Relaxed structures: BiVO4

In BiVO4, every V atom was replaced by P, As or Nb. Each began in the structure of BiVO4, and the atoms and the lattice relaxed within its symmetry.

BiVO4 (I41/a), relaxed in optB88-vdW (SIESTA):
{"group": "I4_1/a", "origin": 2, "cell": {"a": 5.184, "c": 11.833}, "sites": [["Bi", "4a", 0, 0.25, 0.125], ["O", "16f", 0.138, 0.4986, 0.7037], ["V", "4b", 0, 0.25, 0.625]]}

BiPO4 (I41/a), relaxed in HSE06 (VASP):
{"group": "I4_1/a", "origin": 2, "cell": {"a": 4.902, "c": 11.69}, "sites": [["Bi", "4b", 0, 0.25, 0.625], ["O", "16f", 0.1176, 0.0137, 0.1968], ["P", "4a", 0, 0.25, 0.125]]}

BiPO4 (I41/a), relaxed in PBEsol (VASP):
{"group": "I4_1/a", "origin": 2, "cell": {"a": 4.906, "c": 11.654}, "sites": [["Bi", "4a", 0, 0.25, 0.125], ["O", "16f", 0.1193, 0.0124, 0.698], ["P", "4b", 0, 0.25, 0.625]]}

BiPO4 (I41/a), relaxed in r2SCAN (VASP):
{"group": "I4_1/a", "origin": 2, "cell": {"a": 4.909, "c": 11.69}, "sites": [["Bi", "4b", 0, 0.25, 0.625], ["O", "16f", 0.1172, 0.0137, 0.1972], ["P", "4a", 0, 0.25, 0.125]]}

BiAsO4 (I41/a), relaxed in HSE06 (VASP):
{"group": "I4_1/a", "origin": 2, "cell": {"a": 5.1, "c": 11.679}, "sites": [["As", "4a", 0, 0.25, 0.125], ["Bi", "4b", 0, 0.25, 0.625], ["O", "16f", 0.1408, 0.0042, 0.2022]]}

BiAsO4 (I41/a), relaxed in r2SCAN (VASP):
{"group": "I4_1/a", "origin": 2, "cell": {"a": 5.107, "c": 11.695}, "sites": [["As", "4a", 0, 0.25, 0.125], ["Bi", "4b", 0, 0.25, 0.625], ["O", "16f", 0.1409, 0.0041, 0.2027]]}

BiNbO4 (I41/a), relaxed in PBEsol (VASP):
{"group": "I4_1/a", "origin": 2, "cell": {"a": 5.306, "c": 11.254}, "sites": [["Bi", "4a", 0, 0.25, 0.125], ["Nb", "4b", 0, 0.25, 0.625], ["O", "16f", 0.1726, 0.4931, 0.714]]}

BiNbO4 (I41/a), relaxed in optB88-vdW (SIESTA):
{"group": "I4_1/a", "origin": 2, "cell": {"a": 5.382, "c": 11.515}, "sites": [["Bi", "4a", 0, 0.25, 0.125], ["Nb", "4b", 0, 0.25, 0.625], ["O", "16f", 0.1693, 0.4939, 0.7129]]}

BiNbO4 (I41/a), held on the lattice of BiVO4, relaxed in HSE06 (VASP):
{"group": "I4_1/a", "origin": 2, "cell": {"a": 5.115, "c": 11.628}, "sites": [["Bi", "4b", 0, 0.25, 0.625], ["Nb", "4a", 0, 0.25, 0.125], ["O", "16f", 0.1722, 0.0029, 0.2124]]}

BiNbO4 (I41/a), held on the lattice of BiVO4, relaxed in PBEsol (VASP):
{"group": "I4_1/a", "origin": 2, "cell": {"a": 5.112, "c": 11.569}, "sites": [["Bi", "4b", 0, 0.25, 0.625], ["Nb", "4a", 0, 0.25, 0.125], ["O", "16f", 0.1758, 0.0042, 0.2143]]}

BiNbO4 (I41/a), held on the lattice of BiVO4, relaxed in r2SCAN (VASP):
{"group": "I4_1/a", "origin": 2, "cell": {"a": 5.13, "c": 11.619}, "sites": [["Bi", "4b", 0, 0.25, 0.625], ["Nb", "4a", 0, 0.25, 0.125], ["O", "16f", 0.1744, 0.0036, 0.2134]]}
